Tetragonal Y6Pd2LiAg3 from first principles

Y6Pd2LiAg3 was built from Y3PdAg2 (P4/mmm) by replacing 25% of the Ag by Li in an ordered pattern.

How was it computed?
We optimised the atoms and lattice with plane-wave r2SCAN in our DFT code, keeping the symmetry. For comparison we relaxed it with PBEsol (our DFT code) and the machine-learned potential MACE-MPA-0.

Computing times, on virtual CPUs of a shared AMD EPYC server
Method | k-points | One run
r2SCAN (our DFT code) | 7×7×7 | 2 min on 1 CPU
PBEsol (our DFT code) | 7×7×7 | 72 s on 1 CPU
SCAN (VASP) | 7×7×7 | not given
MACE-MPA-0 | n/a | under 1 s on 1 CPU
One run is the wall time to compute the 12-atom cell from scratch, at fixed geometry with those k-points, plus any analysis of its bands, orbitals and charges, which differs between methods.

The density of states is a broadened average over interpolated bands, and can be 20% or more from the value at the Fermi level itself.

Where are the atoms?
The crystal is tetragonal (I4mm). Its primitive cell in fractional coordinates:
a, b, c = 5.064, 5.064, 11.402 Å; α, β, γ = 102.83°, 102.83°, 90°
Y 0.9987 0.9987 0.9974
Y 0.4987 0.4987 0.9974
Y 0.1723 0.1723 0.3446
Y 0.6723 0.6723 0.3446
Y 0.3286 0.3286 0.6572
Y 0.8286 0.8286 0.6572
Pd 0.2453 0.7453 0.4906
Pd 0.7537 0.2537 0.5074
Li 0.0861 0.5861 0.1722
Ag 0.5843 0.0843 0.1685
Ag 0.4133 0.9133 0.8266
Ag 0.9182 0.4182 0.8364

What does the calculation predict?
Property | r2SCAN | PBEsol | MACE-MPA-0
Formation energy (eV/atom) | −0.467 | −0.450 | −0.461
Volume per atom (Å³) | 23.13 | 22.34 | 23.59
Bulk modulus (GPa) | n/a | 73 | 60
Density of states within 0.4 eV of E_F (states/eV per atom) | 0.69 | 0.78 | n/a
Shear modulus (GPa) | n/a | 30 | 27

It has no band gap in r2SCAN.

What is known of its stability?
At 0 K, r2SCAN finds no imaginary vibration at the zone centre. Its r2SCAN energy of mixing from Y3PdAg2 and Y3PdLi2 in the P4/mmm structure is −13 meV/atom.